Relaxed structures: RbCl

In RbCl, a fraction x of the Cl atoms was replaced by H. Every composition used one cell of 8 atoms with 4 of these sites, and the atoms and the lattice relaxed.

RbCl (Fm-3m), relaxed in r2SCAN (VASP):
{"group": "Fm-3m", "cell": {"a": 6.614}, "sites": [["Cl", "4b", 0, 0, 0.5], ["Rb", "4a", 0, 0, 0]]}

Rb4HCl3 (Pm-3m), relaxed in PBEsol (Quantum ESPRESSO):
{"group": "Pm-3m", "cell": {"a": 6.464}, "sites": [["Cl", "3d", 0, 0, 0.5], ["H", "1b", 0.5, 0.5, 0.5], ["Rb", "1a", 0, 0, 0], ["Rb", "3c", 0, 0.5, 0.5]]}

Rb2HCl (P4/mmm), relaxed in r2SCAN (VASP):
{"group": "P4/mmm", "cell": {"a": 4.553, "c": 6.439}, "sites": [["Cl", "1c", 0.5, 0.5, 0], ["H", "1b", 0, 0, 0.5], ["Rb", "1a", 0, 0, 0], ["Rb", "1d", 0.5, 0.5, 0.5]]}

Rb2HCl (P4/mmm), relaxed in LDA (VASP):
{"group": "P4/mmm", "cell": {"a": 4.4, "c": 6.223}, "sites": [["Cl", "1c", 0.5, 0.5, 0], ["H", "1b", 0, 0, 0.5], ["Rb", "1a", 0, 0, 0], ["Rb", "1d", 0.5, 0.5, 0.5]]}

Rb4H3Cl (Pm-3m), relaxed in PBEsol (Quantum ESPRESSO):
{"group": "Pm-3m", "cell": {"a": 6.205}, "sites": [["Cl", "1a", 0, 0, 0], ["H", "3c", 0, 0.5, 0.5], ["Rb", "1b", 0.5, 0.5, 0.5], ["Rb", "3d", 0, 0, 0.5]]}

RbH (Fm-3m), relaxed in r2SCAN (VASP):
{"group": "Fm-3m", "cell": {"a": 6.004}, "sites": [["H", "4b", 0, 0, 0.5], ["Rb", "4a", 0, 0, 0]]}

RbH (Fm-3m), relaxed in LDA (VASP):
{"group": "Fm-3m", "cell": {"a": 5.792}, "sites": [["H", "4b", 0, 0, 0.5], ["Rb", "4a", 0, 0, 0]]}
